Crystal record: CoSeBr (Pmmn)

The starting structure is a calculated one, made by putting other elements into a structure from the Materials Project or the Crystallography Open Database and relaxing it with the learned potential PET-OMat.

How was it computed?
r2SCAN+rVV10: meta-GGA DFT (our DFT code), gave the structure
rVV10: plane-wave DFT (our DFT code), relaxed for itself
LDA: plane-wave DFT (VASP), at the r2SCAN+rVV10 geometry

Computing times, on virtual CPUs of a shared AMD EPYC server
Method | k-points | One run
r2SCAN+rVV10 (our DFT code) | 11×8×5 | 50 s on 2 CPUs
r2SCAN+rVV10 (VASP) | 11×8×5 | not given
rVV10 (our DFT code) | 11×8×5 | 60 s on 1 CPU
LDA (VASP) | 11×8×5 | not given
r2SCAN (our DFT code) | 11×8×5 | 67 s on 1 CPU
TASK (VASP) | 11×8×5 | not given
HSE06 (VASP) | 6×5×3 | not given
PBEsol+DMFT (w2dynamics) | 10×8×4 | not given
One run is the wall time to compute the 6-atom cell from scratch, at fixed geometry with those k-points, plus any analysis of its bands, orbitals and charges, which differs between methods. DMFT's k-points and times are for primitive cells, which can have fewer atoms, and one run covers its bands and all the iterations of its loop.

The formation energy's elemental references include the Br2 molecule. The density of states is a broadened average over interpolated bands, and can be 20% or more from the value at the Fermi level itself. The spins were started parallel, and another order may lie lower. The k-mesh alone can make changes of about 3% in the density of states, so its trend here is hardly resolved.

Where are the atoms?
The crystal is orthorhombic (Pmmn). Its primitive cell in POSCAR format:
CoSeBr
1.0
3.4701 0 0
0 4.7074 0
0 0 7.6903
Co Se Br
2 2 2
Direct
0 0 0.1354
0.5 0.5 0.8646
0 0.5 0.069
0.5 0 0.931
0 0.5 0.6488
0.5 0 0.3512

What does the calculation predict?
Property | r2SCAN+rVV10 | rVV10 | LDA
Formation energy (eV/atom) | −0.512 | −0.440 | n/a
Spin moment per atom (μB) | 0.02 | 0.03 | 0.00
Volume per atom (Å³) | 20.94 | 21.66 | n/a
Bulk modulus (GPa) | n/a | 37 | n/a
Density of states at E_F (states/eV per atom) | 0.22 | 0.36 | 0.46

It has no band gap in r2SCAN+rVV10. The hybrid HISS in our DFT code has no result, as its electronic state failed the program's own checks. The hybrid HSE06 in our DFT code has no result, as its electronic state failed the program's own checks. Dynamical mean-field theory (PBEsol+DMFT in w2dynamics; U = 8.1 eV and J = 0.88 eV on Co d; a static U of 3 eV on Br p and 3 eV on Se p) describes the paramagnet at 600 K. Such results depend on U and J, and some true Mott insulators stay metals. The paramagnet is a Fermi liquid. It has a mass enhancement of 1.5 and no large unscreened d moment.

What is known of its stability?
At 0 K, rVV10 finds no imaginary vibration at the zone centre.